Tetragonal TiRuNiSi2 from first principles

This crystal was built from ZrRuNiSi2 (I-4m2; itself made from Co2HfSi2 by substitution) by replacing Zr by Ti.

Method
VASP relaxed the cell in PBE, with PBE PAW potentials (Si, Ti_sv, Ni, Ru_pv), a 450 eV cutoff, Gaussian smearing of 0.1 eV. A copy was also relaxed with the machine-learned potential PET-OMat-S.

Computing times, on virtual CPUs of a shared server
Method | k-points | One run
PBE (VASP) | 10×10×10 | 85 s on 1 CPU
SCAN (VASP) | 10×10×10 | 7 min on 1 CPU
PET-OMat-S | n/a | under 1 s on 1 CPU
One run is the wall time to compute the 5-atom cell from scratch, at fixed geometry with those k-points, plus any analysis of its bands, orbitals and charges, which differs between methods.

The properties listed below are for a state with no moment on Ni. The plasma energy is the unscreened one, from the bands' slopes on the Fermi surface, which was sampled on a fine grid of its own, and not on the k-mesh. It is not the plasmon's energy, which is shifted by transitions between bands. Among metals that have been measured, Drude fits to optical data mostly come within 10% of such values for simple and noble metals. They are up to about 40% lower for transition metals and their compounds, and lower still for strongly correlated ones. The mean over directions is a root mean square. The product ρλ of resistivity and mean free path follows from the Fermi surface alone, which was sampled on a fine grid of its own, and not on the k-mesh. It assumes one mean free path λ for all electrons, and gives neither ρ nor λ by itself. The smaller it is, the less resistivity a thin film's or wire's surfaces add. As a guide to real films it is rough: among metals that have been measured, fits to resistivity against thickness match it for some, and are larger for most, at times tenfold. The mean over directions is a harmonic one, and can be far from the value in any one direction: here the values in the basal plane and along c differ by a factor of up to 1.8.

Properties
Property | Method and value
Formation energy (eV/atom) | PBE gives −0.578, PET-OMat-S gives −0.570
Volume per atom (Å³) | PBE gives 14.10, PET-OMat-S gives 14.08
Drude plasma energy (mean over directions), in eV | PBE gives 4.17
Resistivity times mean free path, ρλ (mean over directions), in 10⁻¹⁶ Ω m² | PBE gives 11.6

It has no band gap in PBE, and the states at the Fermi level are mainly Ti d and Ru d.

Stability
At 0 K, PET-OMat-S finds no imaginary vibration in a supercell of 40 atoms.

Structure
The crystal is tetragonal (I-4m2). Its primitive cell in POSCAR format:
TiRuNiSi2
1.0
0 -3.7685 0
-3.7685 0 0
1.8843 -1.8843 -4.9645
Si Ni Ti Ru
2 1 1 1
Direct
0.3849 0.6151 0.2302
0.6151 0.3849 0.7698
0.25 0.25 0.5
0 0 0
0.75 0.75 0.5